Relaxed structures: Co3CuS8

In Co3CuS8, one Co atom in 6 was replaced by Al, Mn or Sn. All runs used one cell of 24 atoms, in which the atoms and the lattice relaxed.

Co3CuS8 (R-3), relaxed in PBEsol:
{"group": "R-3", "cell": {"a": 7.736, "c": 9.434}, "sites": [["Co", "9e", 0, 0.5, 0], ["Cu", "3a", 0, 0, 0], ["S", "6c", 0, 0, 0.3809], ["S", "18f", 0.0147, 0.2675, 0.8664]]}

Al substituting for Co in Co3CuS8 (R-3), 1 in 6, spin-polarized, relaxed in PBEsol:
24
Lattice="3.9159 -2.27 6.3677 -3.9048 -2.2535 6.3667 0.0088 -4.5186 -6.3654" pbc="T T T"
Al 0.004 -2.259 -3.183
S 0.011 -4.621 -2.688
S 0.01 -4.527 -0.496
Co -1.948 -3.386 0.001
Co 1.962 -3.394 0.001
Cu 0 0 0
S -2.746 -5.099 1.188
S 1.877 -6.67 1.278
S 0.92 -1.827 1.28
S 1.951 -4.633 1.845
S -1.094 -6.228 1.879
S -0.923 -2.706 1.895
Cu 0.01 -4.521 3.184
Co -1.952 -1.127 3.183
Co 1.958 -1.135 3.184
S 0.943 -6.336 4.474
S -1.931 -4.409 4.524
S 1.114 -2.814 4.49
S -0.9 -7.215 5.089
S -1.857 -2.372 5.091
S 2.766 -3.943 5.181
Co 0.006 -2.262 6.367
S 0.01 -4.515 6.865
S 0.008 -4.421 9.057

Al substituting for Co in Co3CuS8 (R-3), 1 in 6, spin-polarized, relaxed in r2SCAN (doubtful):
24
Lattice="3.9994 -2.294 6.4716 -4.0064 -2.2912 6.4769 0.0059 -4.6222 -6.4874" pbc="T T T"
Al 0.003 -2.311 -3.244
S 0.004 -4.682 -2.673
S 0.001 -4.624 -0.573
Co -2 -3.457 -0.005
Co 2.003 -3.458 -0.008
Cu 0 0 0
S -2.801 -5.231 1.235
S 1.92 -6.761 1.294
S 0.883 -1.865 1.307
S -1.156 -6.32 1.898
S 2.003 -4.762 1.875
S -0.889 -2.749 1.918
Cu -0.001 -4.604 3.231
Co -2.003 -1.146 3.238
Co 2 -1.147 3.236
S 0.888 -6.459 4.543
S -2.004 -4.445 4.586
S 1.155 -2.888 4.563
S -0.884 -7.343 5.155
S 2.8 -3.976 5.226
S -1.921 -2.446 5.167
Co -0.003 -2.293 6.474
S -0.002 -4.584 7.034
S -0.005 -4.526 9.134

Mn substituting for Co in Co3CuS8 (R-3), 1 in 6, spin-polarized, relaxed in PBEsol:
24
Lattice="3.8603 -2.2365 6.2981 -3.8536 -2.2276 6.2972 0.0043 -4.4535 -6.2939" pbc="T T T"
Mn 0.002 -2.227 -3.147
S 0.004 -4.416 -2.683
S 0.004 -4.458 -0.441
Co -1.925 -3.341 0.002
Co 1.932 -3.345 0.002
Cu 0 0 0
S 1.855 -6.606 1.259
S -2.763 -4.997 1.285
S 0.916 -1.791 1.266
S -1.062 -6.162 1.888
S 2.019 -4.567 1.901
S -0.921 -2.671 1.889
Co -1.927 -1.114 3.149
Co 1.93 -1.118 3.149
Cu 0.006 -4.459 3.151
S 0.932 -6.246 4.413
S -2.008 -4.351 4.4
S 1.073 -2.755 4.414
S -0.905 -7.127 5.036
S 2.774 -3.921 5.016
S -1.843 -2.312 5.042
Co 0.003 -2.232 6.298
S 0.007 -4.46 6.742
S 0.007 -4.502 8.985

Mn substituting for Co in Co3CuS8 (R-3), 1 in 6, spin-polarized, relaxed in r2SCAN (doubtful):
24
Lattice="3.9565 -2.2545 6.3894 -3.9696 -2.2468 6.4002 0.0132 -4.5714 -6.4196" pbc="T T T"
Mn 0.007 -2.286 -3.21
S 0.016 -4.529 -2.676
S 0.02 -4.573 -0.545
Co -1.978 -3.409 -0.01
Co 1.985 -3.413 -0.015
Cu 0 0 0
S 1.903 -6.692 1.263
S -2.804 -5.114 1.289
S 0.881 -1.829 1.29
S -1.136 -6.245 1.881
S 2.074 -4.686 1.885
S -0.892 -2.708 1.902
Cu 0 -4.536 3.185
Co -1.985 -1.123 3.2
Co 1.978 -1.127 3.195
S 0.893 -6.364 4.468
S -2.074 -4.387 4.485
S 1.136 -2.828 4.489
S -0.881 -7.244 5.08
S 2.804 -3.959 5.081
S -1.902 -2.381 5.107
Co -0.007 -2.251 6.395
S -0.02 -4.5 6.915
S -0.016 -4.544 9.046

Sn substituting for Co in Co3CuS8 (R-3), 1 in 6, spin-polarized, relaxed in PBEsol:
24
Lattice="3.9575 -2.3002 6.463 -3.9607 -2.2978 6.4657 0.0036 -4.5847 -6.4595" pbc="T T T"
Sn 0.002 -2.292 -3.23
S 0.002 -4.826 -2.688
S 0.008 -4.606 -0.523
Co -1.979 -3.441 0.003
Co 1.981 -3.442 0.002
Cu 0 0 0
S -2.733 -5.226 1.075
S 1.879 -6.758 1.301
S 0.905 -1.873 1.317
S 1.826 -4.703 1.804
S -1.134 -6.334 1.886
S -0.938 -2.752 1.927
Cu 0 -4.591 3.235
Co 1.979 -1.15 3.231
Co -1.98 -1.149 3.233
S 0.939 -6.431 4.543
S 1.134 -2.848 4.583
S -1.826 -4.48 4.665
S -0.904 -7.309 5.152
S -1.878 -2.425 5.168
S 2.733 -3.956 5.395
Co -0.002 -2.299 6.464
S -0.007 -4.577 6.992
S -0.002 -4.356 9.157

Sn substituting for Co in Co3CuS8 (R-3), 1 in 6, spin-polarized, relaxed in r2SCAN:
24
Lattice="4.0449 -2.3376 6.5761 -4.0506 -2.3438 6.5773 -0.0026 -4.6795 -6.576" pbc="T T T"
Sn -0.001 -2.34 -3.288
S -0.006 -4.871 -2.684
S -0.003 -4.68 -0.592
Co -2.027 -3.512 0.001
Co 2.021 -3.509 0
Cu 0 0 0
S -2.78 -5.347 1.139
S 1.938 -6.852 1.327
S 0.88 -1.91 1.339
S 1.898 -4.839 1.848
S -1.184 -6.421 1.92
S -0.901 -2.796 1.951
Cu -0.004 -4.68 3.289
Co -2.025 -1.172 3.289
Co 2.022 -1.169 3.288
S 0.893 -6.564 4.626
S -1.907 -4.522 4.729
S 1.176 -2.94 4.657
S -0.888 -7.45 5.238
S -1.947 -2.509 5.25
S 2.772 -4.014 5.438
Co -0.003 -2.341 6.577
S -0.005 -4.681 7.169
S -0.003 -4.49 9.261
